Relaxed structures from a DFT study of InGaZnO4 (R3m) with Nb on 11.1% of the Ga sites (1.4×10²¹ cm⁻³); crystal with Ga and Zn in separate layers, periodic array of neutral dopants, at the undoped r2SCAN lattice

They can include metastable forms, forms that only their symmetry keeps from distorting, and reference structures, such as a clean host or a free molecule. Many lattices were held, and may come from another functional.

A doped cell (8 Ga, 9 In, 1 Nb, 36 O and 9 Zn atoms, net moment 1 μB), relaxed in r2SCAN on the undoped crystal's lattice:
63
Lattice="-4.966 8.6013 0 9.932 0 0 4.966 -0.9557 -8.5883" pbc="T T T"
Zn 8.277 -0.946 -8.587
O 8.277 6.696 -8.149
O 4.975 0.944 -8.014
O 11.578 0.944 -8.014
O 8.277 0.963 -8.029
O 3.311 3.814 -8.04
O 6.632 3.821 -8.027
O 9.921 3.821 -8.027
O 1.646 6.694 -8.025
O 4.976 6.694 -8.025
Ga 4.986 1.014 -6.056
Ga 8.277 0.964 -6.064
Ga 11.568 1.014 -6.056
O 3.311 1.909 -6.091
O 6.633 1.923 -6.069
O 9.92 1.923 -6.069
Ga 3.311 3.814 -6.066
Ga 6.613 3.815 -6.061
Ga 9.94 3.815 -6.061
O 1.658 4.767 -6.088
O 4.963 4.767 -6.088
O 8.277 4.788 -6.094
Ga 1.71 6.662 -6.059
Ga 4.911 6.662 -6.059
Nb 8.277 6.781 -6.077
O 0.048 7.655 -6.07
O 3.311 7.654 -6.085
O 6.573 7.655 -6.07
O 1.663 0.936 -4.121
O 4.959 0.936 -4.121
O 8.277 0.953 -4.121
O -0.016 3.838 -4.115
O 3.311 3.814 -4.119
O 6.637 3.838 -4.115
O 1.641 6.69 -4.12
O 4.981 6.69 -4.12
O -1.655 6.683 -4.029
In 6.623 1.917 -3.06
In 9.93 1.917 -3.06
In 3.311 7.642 -3.057
In 3.311 1.911 -3.034
In 1.654 4.773 -3.047
In 4.968 4.773 -3.047
In 8.277 4.762 -2.969
In 0.009 7.65 -2.978
In 6.612 7.65 -2.978
O 3.311 0.013 -1.958
O 6.63 0.011 -2.003
O 9.923 0.011 -2.003
O 8.277 2.844 -1.967
O 1.648 2.862 -1.987
O 4.973 2.862 -1.987
O 0.017 5.731 -1.96
O 3.311 5.731 -2.01
O 6.604 5.731 -1.96
Zn 0.036 0.026 -0.072
Zn 6.586 0.026 -0.072
Zn 3.311 5.702 -0.063
Zn 1.66 2.87 -0.025
Zn 4.962 2.87 -0.025
Zn 8.277 2.854 -0.005
Zn 0.004 5.726 0.001
Zn 6.617 5.726 0.001

A doped cell (8 Ga, 9 In, 1 Nb, 36 O and 9 Zn atoms, net moment 1 μB), relaxed in r2SCAN on the undoped crystal's lattice:
63
Lattice="-4.966 8.6013 0 9.932 0 0 4.966 -0.9557 -8.5883" pbc="T T T"
Zn 8.277 -0.946 -8.585
Zn 4.974 4.779 -8.585
Zn 11.579 4.78 -8.585
O 8.277 6.689 -8.144
O 4.971 0.952 -8.026
O 8.277 0.967 -8.029
O 11.582 0.952 -8.026
O 3.31 3.826 -8.041
O 6.64 3.824 -8.015
O 9.913 3.825 -8.015
O 1.645 6.698 -8.023
O 4.976 6.698 -8.023
Ga 4.962 0.98 -6.057
Ga 8.277 0.954 -6.065
Ga 11.592 0.979 -6.058
O 3.31 1.916 -6.097
O 6.617 1.891 -6.071
O 9.936 1.891 -6.07
Ga 3.31 3.822 -6.068
Ga 6.563 3.765 -6.056
Ga 9.991 3.765 -6.056
O 8.276 4.698 -6.061
O 1.659 4.778 -6.086
O 4.962 4.778 -6.086
Nb 8.278 6.58 -6.073
Ga 1.682 6.687 -6.061
Ga 4.94 6.687 -6.061
O -0.002 7.656 -6.084
O 3.311 7.651 -6.082
O 6.624 7.656 -6.085
O 1.666 0.948 -4.114
O 4.956 0.948 -4.114
O 8.276 0.963 -4.12
O -0.021 3.838 -4.116
O 3.311 3.817 -4.122
O 6.643 3.838 -4.116
O 1.636 6.698 -4.124
O 4.986 6.697 -4.124
O -1.655 6.7 -4.027
In 9.933 1.916 -3.051
In 1.652 4.777 -3.06
In 4.97 4.777 -3.059
In 3.311 7.651 -3.064
In 3.311 1.914 -3.031
In 6.62 1.916 -3.05
In 0.009 7.657 -2.987
In 6.613 7.656 -2.988
In 8.276 4.765 -2.94
O 3.311 0.014 -1.956
O 6.632 0.01 -1.998
O 9.922 0.01 -1.999
O 8.277 2.846 -1.966
O 1.65 2.874 -1.987
O 4.972 2.874 -1.987
O 0.021 5.731 -1.958
O 3.311 5.736 -2.026
O 6.6 5.731 -1.959
Zn 0.027 0.024 -0.057
Zn 6.595 0.024 -0.056
Zn 3.311 5.689 -0.099
Zn 1.655 2.865 -0.027
Zn 4.966 2.865 -0.027
Zn 8.277 2.862 -0.002
